AgAl5Se8 (F-43m)

The starting structure is that of AgIn5S8 (F-43m), with In replaced by Al and S replaced by Se.

How was it computed?
Structure relaxed by PBE in the program ABINIT. Also run on that structure: the hybrid HSE06@PBE (GPAW) and mBJ (VASP). Relaxed separately: the machine-learned potential MACE-MPA-0+D3(BJ).

Computing times, on virtual CPUs of a shared server
Method | k-points | One run
PBE (ABINIT) | 4×4×4 | 2 min on 1 CPU
mBJ (VASP) | 4×4×4 | not given
HSE06@PBE (GPAW) | 2×2×2 | not given
MACE-MPA-0+D3(BJ) | n/a | under 1 s on 1 CPU
One run is the wall time to compute the 14-atom cell from scratch, at fixed geometry with those k-points, plus any analysis of its bands, orbitals and charges, which differs between methods.

In PBE, the valence edge lies off the points of symmetry and was only roughly located, which at times puts the hole mass 10% or more off.

Where are the atoms?
The crystal is cubic, F-43m (No. 216), with a = 10.795 Å. Its sites are Al 4c (1/4, 1/4, 1/4), 16e (0.1322, 0.1322, 0.6322); Se 16e (0.1359, 0.1359, 0.8641), 16e (0.1159, 0.1159, 0.3841); Ag 4a (0, 0, 0). Ag has 4 Se at 2.54 Å.

What does the calculation predict?
Band gap (eV): PBE gives 0.35, HSE06@PBE gives 1.35, mBJ gives 1.00
Formation energy (eV/atom): PBE gives −0.740, MACE-MPA-0+D3(BJ) gives −0.768
Volume per atom (Å³): PBE gives 22.46, MACE-MPA-0+D3(BJ) gives 21.39
Bulk modulus (GPa): MACE-MPA-0+D3(BJ) gives 77
Harmonic-mean electron mass (m_e): PBE gives 0.088, mBJ gives 0.164
Harmonic-mean hole mass (m_e): PBE gives 0.74, mBJ gives 0.95

In PBE the gap is indirect; the valence edge is mainly Se p and Ag d; the conduction edge is mainly Al s and Se s.

What is known of its stability?
At 0 K, MACE-MPA-0+D3(BJ) finds no imaginary vibration at the zone centre.